Relaxed structures: PbTe

In PbTe, one Pb atom in 16 was replaced by Sc or Lu. All runs used one cell of 32 atoms, in which the atoms and the lattice relaxed.

PbTe (Fm-3m), relaxed in r2SCAN+SOC (our DFT code):
{"group": "Fm-3m", "cell": {"a": 6.529}, "sites": [["Pb", "4a", 0, 0, 0], ["Te", "4b", 0, 0, 0.5]]}

Sc substituting for Pb in PbTe (Fm-3m), 1 in 16, relaxed in r2SCAN (our DFT code):
{"group": "Im-3m", "cell": {"a": 13.015}, "sites": [["Pb", "6b", 0, 0, 0.5], ["Pb", "24h", 0, 0.2498, 0.2498], ["Sc", "2a", 0, 0, 0], ["Te", "8c", 0.25, 0.25, 0.25], ["Te", "12d", 0, 0.25, 0.5], ["Te", "12e", 0, 0, 0.233]]}

Sc substituting for Pb in PbTe (Fm-3m), 1 in 16, relaxed in PBEsol (our DFT code):
{"group": "Im-3m", "cell": {"a": 12.83}, "sites": [["Pb", "6b", 0, 0, 0.5], ["Pb", "24h", 0, 0.2498, 0.2498], ["Sc", "2a", 0, 0, 0], ["Te", "8c", 0.25, 0.25, 0.25], ["Te", "12d", 0, 0.25, 0.5], ["Te", "12e", 0, 0, 0.2337]]}

Sc substituting for Pb in PbTe (Fm-3m), 1 in 16, relaxed in r2SCAN+SOC (our DFT code):
{"group": "Im-3m", "cell": {"a": 12.996}, "sites": [["Pb", "6b", 0, 0, 0.5], ["Pb", "24h", 0, 0.2497, 0.2497], ["Sc", "2a", 0, 0, 0], ["Te", "8c", 0.25, 0.25, 0.25], ["Te", "12d", 0, 0.25, 0.5], ["Te", "12e", 0, 0, 0.2329]]}

Sc substituting for Pb in PbTe (Fm-3m), 1 in 16, relaxed in HSE06 (VASP):
{"group": "Im-3m", "cell": {"a": 12.944}, "sites": [["Pb", "6b", 0, 0, 0.5], ["Pb", "24h", 0, 0.2497, 0.2497], ["Sc", "2a", 0, 0, 0], ["Te", "8c", 0.25, 0.25, 0.25], ["Te", "12d", 0, 0.25, 0.5], ["Te", "12e", 0, 0, 0.2332]]}

Lu substituting for Pb in PbTe (Fm-3m), 1 in 16, relaxed in r2SCAN (our DFT code):
{"group": "Im-3m", "cell": {"a": 13.04}, "sites": [["Lu", "2a", 0, 0, 0], ["Pb", "6b", 0, 0, 0.5], ["Pb", "24h", 0, 0.2503, 0.2503], ["Te", "8c", 0.25, 0.25, 0.25], ["Te", "12d", 0, 0.25, 0.5], ["Te", "12e", 0, 0, 0.2376]]}

Lu substituting for Pb in PbTe (Fm-3m), 1 in 16, relaxed in PBEsol (our DFT code):
{"group": "Im-3m", "cell": {"a": 12.857}, "sites": [["Lu", "2a", 0, 0, 0], ["Pb", "6b", 0, 0, 0.5], ["Pb", "24h", 0, 0.2503, 0.2503], ["Te", "8c", 0.25, 0.25, 0.25], ["Te", "12d", 0, 0.25, 0.5], ["Te", "12e", 0, 0, 0.2385]]}

Lu substituting for Pb in PbTe (Fm-3m), 1 in 16, relaxed in r2SCAN+SOC (our DFT code):
{"group": "Im-3m", "cell": {"a": 13.022}, "sites": [["Lu", "2a", 0, 0, 0], ["Pb", "6b", 0, 0, 0.5], ["Pb", "24h", 0, 0.2502, 0.2502], ["Te", "8c", 0.25, 0.25, 0.25], ["Te", "12d", 0, 0.25, 0.5], ["Te", "12e", 0, 0, 0.2373]]}

Lu substituting for Pb in PbTe (Fm-3m), 1 in 16, relaxed in HSE06 (VASP):
{"group": "Im-3m", "cell": {"a": 12.976}, "sites": [["Lu", "2a", 0, 0, 0], ["Pb", "6b", 0, 0, 0.5], ["Pb", "24h", 0, 0.2503, 0.2503], ["Te", "8c", 0.25, 0.25, 0.25], ["Te", "12d", 0, 0.25, 0.5], ["Te", "12e", 0, 0, 0.2386]]}
